Orthorhombic SrCaY4O8 from first principles

SrCaY4O8 was modelled from SrY2O4 (Cmcm) by replacing 50% of the Sr by Ca in an ordered pattern.

Method
VASP relaxed the cell in r2SCAN, with PBE PAW potentials (O, Ca_sv, Sr_sv, Y_sv), a 520 eV cutoff, Gaussian smearing of 0.02 eV. That geometry also served for the hybrid HSE06 (Quantum ESPRESSO). A copy was also relaxed with PBEsol (VASP).

Computing times, on virtual CPUs of a shared Intel Xeon server
Method | k-points | One run
r2SCAN (VASP) | 7×7×2 | not given
PBEsol (VASP) | 7×7×2 | not given
mBJ (VASP) | 7×7×2 | not given
TASK (VASP) | 7×7×2 | not given
HSE06 (Quantum ESPRESSO) | 4×4×1 | 12 min on 16 CPUs
DD-PBE0 (VASP) | 4×4×1 | not given
One run is the wall time to compute the 14-atom cell from scratch, at fixed geometry with those k-points, plus any analysis of its bands, orbitals and charges, which differs between methods. One run of DD-PBE0 (VASP) leaves out the run for its permittivity.

Structure
The crystal is orthorhombic (Amm2). Its primitive cell in extended XYZ format, in Å:
14
Lattice="1.6667 -5.5378 0 1.6667 5.5378 0 0 0 11.0016" pbc="T T T"
O 1.667 5.517 0.012
O 1.667 5.517 5.489
O 1.667 -0.364 2.75
O 1.667 0.519 8.251
O 1.667 -2.604 6.667
O 1.667 2.582 4.23
O 1.667 2.582 1.271
O 1.667 -2.604 9.835
Ca 1.667 -4.303 2.75
Sr 1.667 4.273 8.251
Y 1.667 -1.479 0.845
Y 1.667 1.459 10.231
Y 1.667 1.459 6.272
Y 1.667 -1.479 4.656

Sr has 6 O at 2.44 to 2.66 Å; Ca has 6 O at 2.31 to 2.60 Å; Y has 6 O at 2.19 to 2.37 Å.

Properties
Property | r2SCAN | HSE06 | PBEsol
Band gap (eV) | 3.67 | 4.65 | 3.07
Formation energy (eV/atom) | −3.661 | n/a | −3.438
Volume per atom (Å³) | 14.51 | n/a | 14.22
Mean static permittivity | n/a | n/a | 21.3
Bulk modulus (GPa) | 129 | n/a | 128
Harmonic-mean electron mass (m_e) | 0.749 | n/a | 0.751

In r2SCAN the gap is indirect; the valence edge is mainly O p; the conduction edge is mainly Y d.

Stability
At 0 K, PBEsol finds no imaginary vibration at the zone centre.